Trigonal Na2PtO6 from first principles

This crystal was built from Na2PdO6 (R-3; itself made from K2PtO6 by substitution) by replacing Pd by Pt.

GPAW relaxed the cell in PBE, with GPAW's PBE PAW data sets, plane waves to 800 eV, Gaussian smearing of 0.1 eV. That geometry also served for the hybrid HSE06 (VASP). A copy was also relaxed with the machine-learned potential PET-OMat-S and LAK (VASP).

Computing times, on virtual CPUs of a shared server
Method | k-points | One run
PBE (GPAW) | 7×7×7 | 2.1 min on 4 CPUs
LAK (VASP) | 7×7×7 | not given
HSE06 (VASP) | 4×4×4 | not given
PET-OMat-S | n/a | under 1 s on 1 CPU
One run is the wall time to compute the 9-atom cell from scratch, at fixed geometry with those k-points, plus any analysis of its bands, orbitals and charges, which differs between methods.

A machine-learned potential finds that this structure, once disturbed, distorts and gains at least 31 meV per atom. Spin-orbit coupling is left out of the properties listed below, though the crystal holds Pt.

Property | PBE | HSE06 | PET-OMat-S | LAK
Band gap (eV) | 0.92 | 2.69 | n/a | 1.53
Formation energy (eV/atom) | −0.588 | n/a | n/a | −0.807
Volume per atom (Å³) | 11.82 | n/a | 11.85 | 11.37

In PBE the gap is indirect; the valence edge is mainly O p and Pt d; the conduction edge is mainly Pt d and O p.

At 0 K, PET-OMat-S finds it unstable against strain.

The crystal is trigonal (R-3). Its primitive cell in POSCAR format:
Na2PtO6
1.0
3.0573 1.7652 3.2851
-3.0573 1.7652 3.2851
0 -3.5303 3.2851
O Na Pt
6 2 1
Direct
0.8758 0.4242 0.0237
0.0237 0.8758 0.4242
0.4242 0.0237 0.8758
0.1242 0.5758 0.9763
0.9763 0.1242 0.5758
0.5758 0.9763 0.1242
0.3565 0.3565 0.3565
0.6435 0.6435 0.6435
0 0 0

Na has 3 O at 2.31 Å; Pt has 6 O at 2.03 Å.